Computed properties of KScZr2O6 (I-42m)

This crystal was derived from KScTi2O6 (I-42m; itself made from SrTiO3 by substitution) by replacing Ti by Zr.

How was it computed?
Quantum ESPRESSO relaxed the cell in PBEsol, with GBRV 1.5 ultrasoft PBEsol pseudopotentials, cutoffs of 45 Ry for the orbitals and 360 Ry for the density, and Gaussian smearing of 0.1 eV. A copy was also relaxed with the machine-learned potential MACE-MPA-0.

Computing times, on virtual CPUs of a shared server
Method | k-points | One run
PBEsol (Quantum ESPRESSO) | 8×8×8 | 2 min on 4 CPUs
MACE-MPA-0 | n/a | under 1 s on 1 CPU
One run is the wall time to compute the 10-atom cell from scratch, at fixed geometry with those k-points, plus any analysis of its bands, orbitals and charges, which differs between methods.

A machine-learned potential finds that this structure, once disturbed, distorts and gains at least 97 meV per atom.

Where are the atoms?
The crystal is tetragonal (I-42m). Its primitive cell in extended XYZ format, in Å:
10
Lattice="-2.7692 2.7692 4.1334 2.7692 -2.7692 4.1334 2.7692 2.7692 -4.1334" pbc="T T T"
O 1.835 1.835 1.668
O 0.934 -0.934 2.466
O -0.934 0.934 2.466
O 0.934 0.934 5.801
O 0 2.769 0
O 2.769 0 0
K 0 0 0
Sc 0 0 4.133
Zr 0 2.769 2.067
Zr 2.769 0 2.067

Sc has 4 O at 2.13 Å.

What does the calculation predict?
Band gap (eV): PBEsol gives 3.12
Formation energy (eV/atom): PBEsol gives −3.132, MACE-MPA-0 gives −3.140
Volume per atom (Å³): PBEsol gives 12.68, MACE-MPA-0 gives 13.35
Harmonic-mean hole mass (m_e): PBEsol gives 1.24

In PBEsol the gap is indirect; the valence edge is mainly O p; the conduction edge is mainly Sc d and Zr d.

What is known of its stability?
At 0 K, MACE-MPA-0 finds it unstable, with imaginary vibration at the zone centre (down to 219i cm⁻¹).